Relaxed structures: TbPd2Sn

The outermost plane of Sn on both faces of a (110) film of TbPd2Sn was replaced by Si, In or Pb. The film has 16 atoms in its cell. They relaxed, at the in-plane lattice that an earlier step gave it.

A (110) film of TbPd2Sn, about 10 Å thick, spin-polarized, relaxed in PBEsol:
16
Lattice="4.7353 0 0 0 6.6967 0 0 0 20.103" pbc="T T F"
Tb 2.368 3.348 6.17
Sn 2.368 0 6.496
Pd 0 1.481 6.662
Pd 0 5.215 6.662
Pd 2.368 1.849 8.559
Pd 2.368 4.848 8.559
Sn 0 3.348 8.735
Tb 0 0 9.028
Tb 2.368 3.348 11.075
Sn 2.368 0 11.368
Pd 0 1.5 11.544
Pd 0 5.197 11.544
Pd 2.368 1.867 13.441
Pd 2.368 4.83 13.441
Sn 0 3.348 13.606
Tb 0 0 13.933

A (110) film of TbPd2Sn, about 10 Å thick, with Pb for the outermost Sn, spin-polarized, relaxed in PBEsol:
16
Lattice="4.7353 0 0 0 6.6967 0 0 0 20.7607" pbc="T T F"
Tb 2.368 3.348 6.544
Pb 2.368 0 6.656
Pd 0 1.608 7.033
Pd 0 5.088 7.033
Pd 2.368 1.835 8.941
Pd 2.368 4.862 8.941
Sn 0 3.348 9.188
Tb 0 0 9.314
Tb 2.368 3.348 11.446
Sn 2.368 0 11.573
Pd 0 1.514 11.819
Pd 0 5.183 11.819
Pd 2.368 1.74 13.728
Pd 2.368 4.957 13.728
Pb 0 3.348 14.105
Tb 0 0 14.217
